Relaxed structures: ZnP2

Films of ZnP2 with (010) faces were cut to different thicknesses. Each has the bulk's composition, and bare surfaces. The in-plane lattice was held at the bulk's, and all atoms relaxed.

The (010) surface of ZnP2 (Pna21), 5.1 Å film, relaxed in r2SCAN:
12
Lattice="5.0044 0 0 0 9.229 0 0 0 17.3639" pbc="T T F"
P 3.62 8.74 6.786
P 1.584 4.948 7.338
P 1.645 8.683 7.403
Zn 0.004 6.735 7.46
Zn 0.081 1.266 7.802
P 0.653 3.433 8.607
P 3.155 5.796 8.757
Zn 2.583 7.963 9.562
Zn 2.506 2.494 9.904
P 4.148 0.546 9.96
P 4.086 4.281 10.026
P 1.118 0.489 10.578

The (010) surface of ZnP2 (Pna21), 5.1 Å film, relaxed in PBEsol:
12
Lattice="4.9696 0 0 0 9.1903 0 0 0 17.3639" pbc="T T F"
P 3.626 8.702 6.911
P 1.555 4.935 7.326
Zn 4.968 6.709 7.5
P 1.606 8.632 7.463
Zn 0.114 1.285 7.817
P 0.634 3.43 8.607
P 3.119 5.76 8.757
Zn 2.599 7.906 9.547
P 4.091 0.559 9.901
Zn 2.484 2.481 9.864
P 4.04 4.255 10.038
P 1.141 0.488 10.453

The (010) surface of ZnP2 (Pna21), 5.1 Å film, relaxed in r2SCAN+D3(BJ):
12
Lattice="4.9743 0 0 0 9.1768 0 0 0 17.3639" pbc="T T F"
P 3.593 8.695 6.768
P 1.59 4.913 7.331
P 1.628 8.638 7.406
Zn 0.012 6.699 7.454
Zn 0.059 1.265 7.794
P 0.659 3.41 8.61
P 3.146 5.767 8.754
Zn 2.546 7.912 9.57
Zn 2.499 2.478 9.91
P 4.115 0.539 9.958
P 4.077 4.264 10.033
P 1.106 0.482 10.596

The (010) surface of ZnP2 (Pna21), 7.6 Å film, relaxed in r2SCAN:
18
Lattice="5.0044 0 0 0 9.229 0 0 0 19.9048" pbc="T T F"
P 3.535 9.078 6.624
P 1.676 4.995 7.151
Zn 0.142 6.942 7.252
P 1.676 8.892 7.552
Zn 0.001 1.3 8.122
P 3.235 6.022 8.426
P 0.743 3.578 8.587
Zn 2.4 7.851 9.652
P 4.226 4.664 9.777
P 4.226 0.05 10.127
Zn 2.4 3.236 10.252
P 0.743 8.193 11.317
P 3.235 1.408 11.478
Zn 0.001 5.915 11.783
P 1.676 4.278 12.353
Zn 0.142 2.328 12.653
P 1.676 0.381 12.754
P 3.535 4.464 13.28

The (010) surface of ZnP2 (Pna21), 7.6 Å film, relaxed in PBEsol:
18
Lattice="4.9696 0 0 0 9.1903 0 0 0 19.9048" pbc="T T F"
P 3.568 8.995 6.688
P 1.646 5.01 7.154
Zn 0.129 6.942 7.302
P 1.682 8.853 7.608
Zn 0.008 1.296 8.129
P 3.202 6.005 8.454
P 0.725 3.564 8.569
Zn 2.361 7.808 9.687
P 4.193 4.628 9.793
P 4.193 0.033 10.112
Zn 2.361 3.212 10.218
P 0.725 8.159 11.336
P 3.202 1.41 11.45
Zn 0.008 5.891 11.775
P 1.682 4.258 12.297
Zn 0.129 2.347 12.603
P 1.646 0.415 12.751
P 3.568 4.4 13.217

The (010) surface of ZnP2 (Pna21), 7.6 Å film, relaxed in r2SCAN+D3(BJ):
18
Lattice="4.9743 0 0 0 9.1768 0 0 0 19.9048" pbc="T T F"
P 3.521 9.034 6.621
P 1.668 4.962 7.145
Zn 0.14 6.907 7.253
P 1.67 8.845 7.563
Zn 4.967 1.297 8.123
P 3.215 5.988 8.426
P 0.738 3.553 8.585
Zn 2.382 7.799 9.659
P 4.203 4.637 9.779
P 4.203 0.049 10.125
Zn 2.382 3.211 10.246
P 0.738 8.141 11.319
P 3.215 1.399 11.479
Zn 4.967 5.885 11.781
P 1.67 4.257 12.342
Zn 0.14 2.319 12.652
P 1.668 0.374 12.759
P 3.521 4.446 13.284

The (010) surface of ZnP2 (Pna21), 10.2 Å film, relaxed in r2SCAN:
24
Lattice="5.0044 0 0 0 9.229 0 0 0 22.4456" pbc="T T F"
P 3.5 8.974 6.724
P 1.482 8.777 7.21
P 1.751 4.697 7.266
Zn 0.246 6.632 7.254
Zn 0.052 1.288 8.117
P 3.301 5.83 8.423
P 0.838 3.439 8.845
Zn 2.461 7.827 9.276
P 4.23 4.577 9.909
P 4.168 0.065 9.999
Zn 2.428 3.275 10.671
P 0.726 8.006 10.885
P 3.228 1.223 11.561
Zn 4.93 5.954 11.775
P 1.665 9.164 12.446
P 1.727 4.652 12.536
Zn 4.963 1.402 13.17
P 3.34 5.79 13.601
P 0.799 3.399 14.023
Zn 2.555 7.941 14.328
P 3.985 0.453 15.236
Zn 2.748 2.597 15.192
P 4.253 4.532 15.179
P 0.997 0.255 15.721

The (010) surface of ZnP2 (Pna21), 10.2 Å film, relaxed in PBEsol:
24
Lattice="4.9696 0 0 0 9.1903 0 0 0 22.4456" pbc="T T F"
P 3.554 8.893 6.806
P 1.496 8.738 7.236
P 1.714 4.691 7.276
Zn 0.227 6.636 7.298
Zn 0.08 1.287 8.142
P 3.262 5.807 8.443
P 0.827 3.427 8.861
Zn 2.428 7.793 9.288
P 4.183 4.551 9.932
P 4.132 0.063 9.992
Zn 2.391 3.255 10.676
P 0.712 7.964 10.888
P 3.197 1.226 11.558
Zn 4.876 5.935 11.769
P 1.699 4.639 12.514
P 1.647 9.128 12.454
Zn 4.913 1.397 13.158
P 3.312 5.764 13.585
P 0.778 3.383 14.002
Zn 2.565 7.904 14.304
Zn 2.712 2.555 15.147
P 3.981 0.453 15.21
P 4.199 4.499 15.17
P 1.069 0.298 15.639

The (010) surface of ZnP2 (Pna21), 10.2 Å film, relaxed in r2SCAN+D3(BJ):
24
Lattice="4.9743 0 0 0 9.1768 0 0 0 22.4456" pbc="T T F"
P 3.493 8.925 6.727
P 1.478 8.729 7.22
P 1.747 4.661 7.271
Zn 0.248 6.594 7.263
Zn 0.043 1.284 8.122
P 3.283 5.797 8.433
P 0.836 3.412 8.853
Zn 2.438 7.782 9.283
P 4.206 4.547 9.919
P 4.136 0.07 10.001
Zn 2.408 3.252 10.674
P 0.715 7.958 10.883
P 3.202 1.219 11.563
Zn 4.895 5.924 11.772
P 1.649 9.107 12.445
P 1.719 4.63 12.527
Zn 4.925 1.395 13.162
P 3.323 5.765 13.593
P 0.796 3.38 14.013
Zn 2.531 7.893 14.323
P 3.965 0.447 15.226
Zn 2.735 2.583 15.182
P 4.234 4.516 15.174
P 1.006 0.252 15.719
